Relaxed structures: InGa2Sc3N6

In InGa2Sc3N6, a fraction x of the Sc atoms was replaced by Y. Every composition used one cell of 12 atoms with 3 of these sites, and the atoms and the lattice relaxed.

InGa2YSc2N6 (Amm2), unstable to distortion according to a learned potential, relaxed in PBEsol (VASP):
{"group": "Amm2", "cell": {"a": 4.635, "b": 3.639, "c": 19.013}, "sites": [["Ga", "2a", 0, 0, 0.1111], ["Ga", "2a", 0, 0, 0.4451], ["In", "2a", 0, 0, 0.7783], ["N", "2a", 0, 0, 0.2149], ["N", "2a", 0, 0, 0.5547], ["N", "2a", 0, 0, 0.8968], ["N", "2b", 0.5, 0, 0.1165], ["N", "2b", 0.5, 0, 0.4383], ["N", "2b", 0.5, 0, 0.7784], ["Sc", "2b", 0.5, 0, 0.2226], ["Sc", "2b", 0.5, 0, 0.8885], ["Y", "2b", 0.5, 0, 0.5546]]}

InGa2Y2ScN6 (Amm2), unstable to distortion according to a learned potential, relaxed in PBEsol (VASP):
{"group": "Amm2", "cell": {"a": 4.68, "b": 3.691, "c": 19.447}, "sites": [["Ga", "2a", 0, 0, 0.5476], ["Ga", "2a", 0, 0, 0.8951], ["In", "2a", 0, 0, 0.2223], ["N", "2a", 0, 0, 0.0998], ["N", "2a", 0, 0, 0.4437], ["N", "2a", 0, 0, 0.7897], ["N", "2b", 0.5, 0, 0.2213], ["N", "2b", 0.5, 0, 0.5478], ["N", "2b", 0.5, 0, 0.8975], ["Sc", "2b", 0.5, 0, 0.4446], ["Y", "2b", 0.5, 0, 0.106], ["Y", "2b", 0.5, 0, 0.7845]]}
